Relaxed structures: ZrN

In ZrN, one N atom in 16 was replaced by C, P or As. All runs used one cell of 32 atoms, in which the atoms and the lattice relaxed.

As substituting for N in ZrN (Fm-3m), 1 in 16, relaxed in PBEsol (VASP):
{"group": "Im-3m", "cell": {"a": 9.236}, "sites": [["As", "2a", 0, 0, 0], ["N", "6b", 0, 0, 0.5], ["N", "24h", 0, 0.2514, 0.2514], ["Zr", "8c", 0.25, 0.25, 0.25], ["Zr", "12d", 0, 0.25, 0.5], ["Zr", "12e", 0, 0, 0.2691]]}
